Relaxed structures: Pt8Sb

In Pt8Sb, a fraction x of the Sb atoms was replaced by Bi. Every composition used one cell of 18 atoms with 2 of these sites, and the atoms and the lattice relaxed.

Pt8Sb (C2/m), relaxed in PBEsol (our DFT code):
{"group": "C2/m", "cell": {"a": 9.27, "b": 8.389, "c": 3.979, "beta": 115.35}, "sites": [["Pt", "4g", 0, 0.3338, 0], ["Pt", "4i", 0.1662, 0.5, 0.6662], ["Pt", "8j", 0.167, 0.1671, 0.6671], ["Sb", "2a", 0, 0, 0]]}

Pt16BiSb (C2/m), relaxed in r2SCAN (VASP):
{"group": "C2/m", "cell": {"a": 9.369, "b": 8.495, "c": 8.03, "beta": 115.17}, "sites": [["Bi", "2a", 0, 0, 0], ["Pt", "4g", 0, 0.3356, 0], ["Pt", "4h", 0, 0.335, 0.5], ["Pt", "4i", 0.1636, 0.5, 0.8308], ["Pt", "4i", 0.1662, 0.5, 0.3341], ["Pt", "8j", 0.1645, 0.1669, 0.338], ["Pt", "8j", 0.1723, 0.1703, 0.831], ["Sb", "2c", 0, 0, 0.5]]}

Pt16BiSb (C2/m), relaxed in HSE06 (our DFT code):
{"group": "C2/m", "cell": {"a": 9.316, "b": 8.439, "c": 8.024, "beta": 115.36}, "sites": [["Bi", "2a", 0, 0, 0], ["Pt", "4g", 0, 0.3351, 0], ["Pt", "4h", 0, 0.3343, 0.5], ["Pt", "4i", 0.1651, 0.5, 0.8308], ["Pt", "4i", 0.1657, 0.5, 0.3345], ["Pt", "8j", 0.1634, 0.1665, 0.3373], ["Pt", "8j", 0.1719, 0.169, 0.8309], ["Sb", "2c", 0, 0, 0.5]]}

Pt8Bi (C2/m), relaxed in PBEsol (our DFT code):
{"group": "C2/m", "cell": {"a": 9.366, "b": 8.494, "c": 3.995, "beta": 115.13}, "sites": [["Bi", "2a", 0, 0, 0], ["Pt", "4g", 0, 0.3366, 0], ["Pt", "4i", 0.1634, 0.5, 0.6634], ["Pt", "8j", 0.1708, 0.1709, 0.6708]]}

Pt8Bi (C2/m), relaxed in r2SCAN (VASP):
{"group": "C2/m", "cell": {"a": 9.427, "b": 8.552, "c": 4.025, "beta": 115.14}, "sites": [["Bi", "2a", 0, 0, 0], ["Pt", "4g", 0, 0.3366, 0], ["Pt", "4i", 0.1635, 0.5, 0.6634], ["Pt", "8j", 0.1707, 0.1709, 0.6707]]}

Pt8Bi (C2/m), relaxed in HSE06 (our DFT code):
{"group": "C2/m", "cell": {"a": 9.372, "b": 8.501, "c": 4.014, "beta": 115.26}, "sites": [["Bi", "2a", 0, 0, 0], ["Pt", "4g", 0, 0.3359, 0], ["Pt", "4i", 0.164, 0.5, 0.6641], ["Pt", "8j", 0.1696, 0.1697, 0.6696]]}
